Orthorhombic Cd3Zn3C2Se2 from first principles

This crystal was built from Cd3Zn3C2Te2 (Cmm2; itself made from Cd3As2 by substitution) by replacing Te by Se.

We optimised the atoms and lattice with plane-wave PBE in GPAW, keeping the symmetry. We then ran LAK (VASP) on the result. For comparison we relaxed it with the machine-learned potential PET-MAD-S 1.6.

Computing times, on virtual CPUs of a shared server
Method | k-points | One run
PBE (GPAW) | 6×6×5 | 2.1 min on 6 CPUs
LAK (VASP) | 6×6×5 | not given
PET-MAD-S 1.6 | n/a | under 1 s on 1 CPU
One run is the wall time to compute the 10-atom cell from scratch, at fixed geometry with those k-points, plus any analysis of its bands, orbitals and charges, which differs between methods.

The density of states is a broadened average over interpolated bands, and can be 20% or more from the value at the Fermi level itself. The orbitals' densities at the program's own Fermi level add up to more than the PBE density of states. Two such values in three are over 10% too low, and some by half. The formation energy's elemental references include diamond-cubic C.

The crystal is orthorhombic (Cmm2). Its primitive cell in extended XYZ format, in Å:
10
Lattice="0.6554 -5.4994 0 -5.5377 -0.0829 0 0 0 -6.2535" pbc="T T T"
C -4.077 -1.361 -1.526
C -0.806 -4.222 -1.526
Zn -2.769 -0.041 -0.356
Zn 0.328 -2.75 -0.356
Zn 0 0 -1.023
Cd 0.328 -2.75 -3.126
Cd -2.769 -0.041 -3.126
Cd -2.441 -2.791 -0.932
Se -3.701 -4.232 -4.958
Se -1.181 -1.351 -4.958

Property | PBE | PET-MAD-S 1.6 | LAK
Band gap (eV) | 0.00 | n/a | 0.11
Formation energy (eV/atom) | 0.339 | 0.249 | n/a
Volume per atom (Å³) | 19.08 | 18.60 | n/a
Density of states at E_F (states/eV per atom) | 0.04 | n/a | n/a

It has no band gap in PBE.

At 0 K, PET-MAD-S 1.6 finds it unstable, with imaginary vibration at the zone centre (down to 30i cm⁻¹). In PBE it is unstable against its elements.